Relaxed structures: Pb2SSe

In Pb2SSe, every Pb atom was replaced by Ge or Sn. Each began in the structure of Pb2SSe, and the atoms and the lattice relaxed within its symmetry.

Pb2SSe (R-3m), relaxed in SCAN+rVV10 (VASP):
{"group": "R-3m", "cell": {"a": 4.265, "c": 20.909}, "sites": [["Pb", "6c", 0, 0, 0.2531], ["S", "3a", 0, 0, 0], ["Se", "3b", 0, 0, 0.5]]}

Ge2SSe (R-3m), unstable to distortion according to a learned potential, relaxed in LDA (VASP):
{"group": "R-3m", "cell": {"a": 3.829, "c": 18.726}, "sites": [["Ge", "6c", 0, 0, 0.2536], ["S", "3a", 0, 0, 0], ["Se", "3b", 0, 0, 0.5]]}

Ge2SSe (R-3m), unstable to distortion according to a learned potential, relaxed in SCAN+rVV10 (VASP):
{"group": "R-3m", "cell": {"a": 3.88, "c": 18.999}, "sites": [["Ge", "6c", 0, 0, 0.2534], ["S", "3a", 0, 0, 0], ["Se", "3b", 0, 0, 0.5]]}

Ge2SSe (R-3m), unstable to distortion according to a learned potential, relaxed in AM05 (SIESTA):
{"group": "R-3m", "cell": {"a": 3.898, "c": 19.067}, "sites": [["Ge", "6c", 0, 0, 0.254], ["S", "3a", 0, 0, 0], ["Se", "3b", 0, 0, 0.5]]}

Sn2SSe (R-3m), relaxed in SCAN+rVV10 (VASP):
{"group": "R-3m", "cell": {"a": 4.169, "c": 20.386}, "sites": [["S", "3a", 0, 0, 0], ["Se", "3b", 0, 0, 0.5], ["Sn", "6c", 0, 0, 0.2534]]}

Sn2SSe (R-3m), relaxed in AM05 (SIESTA):
{"group": "R-3m", "cell": {"a": 4.177, "c": 20.428}, "sites": [["S", "3a", 0, 0, 0], ["Se", "3b", 0, 0, 0.5], ["Sn", "6c", 0, 0, 0.2537]]}

Sn2SSe (R-3m), held on the lattice of Pb2SSe, relaxed in LDA (VASP):
{"group": "R-3m", "cell": {"a": 4.207, "c": 20.601}, "sites": [["S", "3a", 0, 0, 0], ["Se", "3b", 0, 0, 0.5], ["Sn", "6c", 0, 0, 0.2533]]}

Sn2SSe (R-3m), held on the lattice of Pb2SSe, relaxed in SCAN+rVV10 (VASP):
{"group": "R-3m", "cell": {"a": 4.265, "c": 20.91}, "sites": [["S", "3a", 0, 0, 0], ["Se", "3b", 0, 0, 0.5], ["Sn", "6c", 0, 0, 0.2532]]}

Sn2SSe (R-3m), held on the lattice of Pb2SSe, relaxed in AM05 (SIESTA):
{"group": "R-3m", "cell": {"a": 4.285, "c": 21.004}, "sites": [["S", "3a", 0, 0, 0], ["Se", "3b", 0, 0, 0.5], ["Sn", "6c", 0, 0, 0.2535]]}
